Relaxed structures: KNaTa2O6

In KNaTa2O6, one K atom in 4 was replaced by Sr, Cs or Ba. All runs used one cell of 40 atoms, in which the atoms and the lattice relaxed.

Sr substituting for K in KNaTa2O6 (Fm-3m), 1 in 4, relaxed in r2SCAN:
{"group": "Pm-3m", "cell": {"a": 7.945}, "sites": [["K", "3c", 0, 0.5, 0.5], ["Na", "1b", 0.5, 0.5, 0.5], ["Na", "3d", 0, 0, 0.5], ["O", "12i", 0, 0.2458, 0.2458], ["O", "12j", 0.2491, 0.2491, 0.5], ["Sr", "1a", 0, 0, 0], ["Ta", "8g", 0.2508, 0.2508, 0.2508]]}

Sr substituting for K in KNaTa2O6 (Fm-3m), 1 in 4, relaxed in PBEsol:
{"group": "Pm-3m", "cell": {"a": 7.938}, "sites": [["K", "3c", 0, 0.5, 0.5], ["Na", "1b", 0.5, 0.5, 0.5], ["Na", "3d", 0, 0, 0.5], ["O", "12i", 0, 0.2456, 0.2456], ["O", "12j", 0.249, 0.249, 0.5], ["Sr", "1a", 0, 0, 0], ["Ta", "8g", 0.2507, 0.2507, 0.2507]]}

Cs substituting for K in KNaTa2O6 (Fm-3m), 1 in 4, relaxed in r2SCAN:
{"group": "Pm-3m", "cell": {"a": 7.967}, "sites": [["Cs", "1a", 0, 0, 0], ["K", "3c", 0, 0.5, 0.5], ["Na", "1b", 0.5, 0.5, 0.5], ["Na", "3d", 0, 0, 0.5], ["O", "12i", 0, 0.2551, 0.2551], ["O", "12j", 0.2522, 0.2522, 0.5], ["Ta", "8g", 0.2515, 0.2515, 0.2515]]}

Cs substituting for K in KNaTa2O6 (Fm-3m), 1 in 4, relaxed in PBEsol:
{"group": "Pm-3m", "cell": {"a": 7.959}, "sites": [["Cs", "1a", 0, 0, 0], ["K", "3c", 0, 0.5, 0.5], ["Na", "1b", 0.5, 0.5, 0.5], ["Na", "3d", 0, 0, 0.5], ["O", "12i", 0, 0.2547, 0.2547], ["O", "12j", 0.252, 0.252, 0.5], ["Ta", "8g", 0.2514, 0.2514, 0.2514]]}

Ba substituting for K in KNaTa2O6 (Fm-3m), 1 in 4, relaxed in r2SCAN:
{"group": "Pm-3m", "cell": {"a": 7.964}, "sites": [["Ba", "1a", 0, 0, 0], ["K", "3c", 0, 0.5, 0.5], ["Na", "1b", 0.5, 0.5, 0.5], ["Na", "3d", 0, 0, 0.5], ["O", "12i", 0, 0.2488, 0.2488], ["O", "12j", 0.2504, 0.2504, 0.5], ["Ta", "8g", 0.2517, 0.2517, 0.2517]]}

Ba substituting for K in KNaTa2O6 (Fm-3m), 1 in 4, relaxed in PBEsol:
{"group": "Pm-3m", "cell": {"a": 7.955}, "sites": [["Ba", "1a", 0, 0, 0], ["K", "3c", 0, 0.5, 0.5], ["Na", "1b", 0.5, 0.5, 0.5], ["Na", "3d", 0, 0, 0.5], ["O", "12i", 0, 0.2484, 0.2484], ["O", "12j", 0.2501, 0.2501, 0.5], ["Ta", "8g", 0.2515, 0.2515, 0.2515]]}
